Relaxed structures: GaAl2N3

One point defect at a time was put into GaAl2N3: N vacancy (site 5 of 6); Al vacancy (site 1 of 4); Al vacancy (site 4 of 4). The perfect cell has 48 atoms. Its lattice was held, and the atoms relaxed.

A neutral N vacancy (site 5 of 6) in GaAl2N3 (P3m1), 48-atom cell, spin-polarized, relaxed in PBEsol:
{"group": "P3m1", "cell": {"a": 6.273, "c": 15.169}, "sites": [["Al", "1a", 0, 0, 0.165], ["Al", "1a", 0, 0, 0.8429], ["Al", "1b", "1/3", "2/3", 0.0014], ["Al", "1b", "1/3", "2/3", 0.3285], ["Al", "3d", 0.0004, 0.5002, 0.1643], ["Al", "3d", 0.0013, 0.5006, 0.8378], ["Al", "3d", 0.3306, 0.1653, 0.9997], ["Al", "3d", 0.3336, 0.1668, 0.3288], ["Ga", "1a", 0, 0, 0.4977], ["Ga", "1b", "1/3", "2/3", 0.6698], ["Ga", "3d", 0.3326, 0.1663, 0.6705], ["Ga", "3d", 0.5, 0, 0.4979], ["N", "1a", 0, 0, 0.29], ["N", "1a", 0, 0, 0.6269], ["N", "1b", "1/3", "2/3", 0.1264], ["N", "1b", "1/3", "2/3", 0.454], ["N", "1b", "1/3", "2/3", 0.7992], ["N", "3d", 0.0014, 0.5007, 0.9626], ["N", "3d", 0.332, 0.166, 0.1254], ["N", "3d", 0.3321, 0.1661, 0.8007], ["N", "3d", 0.3334, 0.1667, 0.4541], ["N", "3d", 0.5001, 0.0003, 0.2897], ["N", "3d", 0.5001, 0.0003, 0.6271]]}

A neutral Al vacancy (site 1 of 4) in GaAl2N3 (P3m1), 48-atom cell, spin-polarized, relaxed in PBEsol:
{"group": "P3m1", "cell": {"a": 6.273, "c": 15.169}, "sites": [["Al", "1a", 0, 0, 0.8378], ["Al", "1b", "1/3", "2/3", 0.0001], ["Al", "1b", "1/3", "2/3", 0.3308], ["Al", "3d", 0.0007, 0.5003, 0.8363], ["Al", "3d", 0.0059, 0.5029, 0.1671], ["Al", "3d", 0.3352, 0.1676, 0.0004], ["Al", "3d", 0.3386, 0.1693, 0.3286], ["Ga", "1a", 0, 0, 0.4968], ["Ga", "1b", "1/3", "2/3", 0.6692], ["Ga", "3d", 0.0002, 0.5001, 0.4982], ["Ga", "3d", 0.3325, 0.1662, 0.6696], ["N", "1a", 0, 0, 0.3066], ["N", "1a", 0, 0, 0.6258], ["N", "1a", 0, 0, 0.9635], ["N", "1b", "1/3", "2/3", 0.1263], ["N", "1b", "1/3", "2/3", 0.4554], ["N", "1b", "1/3", "2/3", 0.7974], ["N", "3d", 0.0017, 0.5009, 0.9603], ["N", "3d", 0.002, 0.501, 0.2917], ["N", "3d", 0.3327, 0.1663, 0.7984], ["N", "3d", 0.3347, 0.1674, 0.4546], ["N", "3d", 0.3702, 0.1851, 0.1233], ["N", "3d", 0.5002, 0.0004, 0.6265]]}

A neutral Al vacancy (site 4 of 4) in GaAl2N3 (P3m1), 48-atom cell, spin-polarized, relaxed in PBEsol:
{"group": "P3m1", "cell": {"a": 6.273, "c": 15.169}, "sites": [["Al", "1a", 0, 0, 0.167], ["Al", "1a", 0, 0, 0.8364], ["Al", "1b", "1/3", "2/3", 0.327], ["Al", "3d", 0.3278, 0.1639, 0.0033], ["Al", "3d", 0.3331, 0.1666, 0.329], ["Al", "3d", 0.5009, 0.0017, 0.8369], ["Al", "3d", 0.5021, 0.0043, 0.1648], ["Ga", "1a", 0, 0, 0.4969], ["Ga", "1b", "1/3", "2/3", 0.6705], ["Ga", "3d", 0.001, 0.5005, 0.4973], ["Ga", "3d", 0.3327, 0.1664, 0.669], ["N", "1a", 0, 0, 0.2916], ["N", "1a", 0, 0, 0.6249], ["N", "1a", 0, 0, 0.9624], ["N", "1b", "1/3", "2/3", 0.143], ["N", "1b", "1/3", "2/3", 0.4528], ["N", "1b", "1/3", "2/3", 0.8], ["N", "3d", 0.0008, 0.5004, 0.6258], ["N", "3d", 0.3314, 0.1657, 0.128], ["N", "3d", 0.3318, 0.1659, 0.7968], ["N", "3d", 0.3338, 0.1669, 0.454], ["N", "3d", 0.5009, 0.0018, 0.291], ["N", "3d", 0.5182, 0.0363, 0.9595]]}
